Crystal record: Cu2MgSnSTe3 (Cm)

Cu2MgSnSTe3 was modelled from Cu2CdSnSTe3 (Cm) by replacing Cd by Mg.

How was it computed?
VASP relaxed the cell in r2SCAN, with PBE PAW potentials (Mg, S, Cu, Sn_d, Te), a 500 eV cutoff, Gaussian smearing of 0.1 eV. That geometry also served for the hybrid HSE06 (VASP). A copy was also relaxed with PBEsol (VASP).

Computing times, on virtual CPUs of a shared AMD EPYC server
Method | k-points | One run
r2SCAN (VASP) | 7×7×7 | 7.5 min on 16 CPUs
PBEsol (VASP) | 7×7×7 | 3.9 min on 4 CPUs
HSE06 (VASP) | 6×6×6 | 37 min on 16 CPUs
One run is the wall time to compute the 8-atom cell from scratch, at fixed geometry with those k-points, plus any analysis of its bands, orbitals and charges, which differs between methods. HSE06 (VASP) takes its exact exchange from every second k-point along each axis.

Spin-orbit coupling is left out of the properties listed below, though the crystal holds Te. The formation energy's elemental references include the S8 molecule.

Where are the atoms?
The crystal is monoclinic (Cm). Its primitive cell in JSON:
{"lattice_angstrom": [[4.2757, -4.2805, -0.0099], [4.2757, 4.2805, -0.0099], [-4.2151, 0.0, 5.9838]], "species": ["S", "Cu", "Cu", "Mg", "Sn", "Te", "Te", "Te"], "fractional": [[0.1055, 0.1055, 0.2116], [0.7779, 0.2261, 0.0009], [0.2261, 0.7779, 0.0009], [0.4585, 0.4585, 0.4518], [0.0062, 0.0062, 0.474], [0.6064, 0.6064, 0.1939], [0.8766, 0.3874, 0.7598], [0.3874, 0.8766, 0.7598]]}

What does the calculation predict?
Property | Method and value
Band gap (eV) | r2SCAN gives 0.41, HSE06 gives 0.96, PBEsol gives 0.17
Formation energy (eV/atom) | r2SCAN gives −0.456, PBEsol gives −0.342
Volume per atom (Å³) | r2SCAN gives 27.33, PBEsol gives 26.78

In r2SCAN the gap is direct; the valence edge is mainly Cu d and Te p.

What is known of its stability?
At 0 K, the machine-learned potential MACE-MPA-0 finds no imaginary vibration in a supercell of 64 atoms.